Relaxed structures: LiAu

The crystal structure of LiAu was changed from P2/m to CsCl type or CuPt type. The composition was held, and the atoms and the lattice relaxed within each structure's symmetry.

LiAu (P2/m), unstable to distortion according to a learned potential, relaxed in PBE (GPAW):
{"group": "P2/m", "cell": {"a": 4.788, "b": 2.809, "c": 7.289, "beta": 96.0}, "sites": [["Au", "1a", 0, 0, 0], ["Au", "2n", 0.2219, 0.5, 0.67], ["Li", "1e", 0.5, 0.5, 0], ["Li", "2m", 0.2831, 0, 0.3546]]}
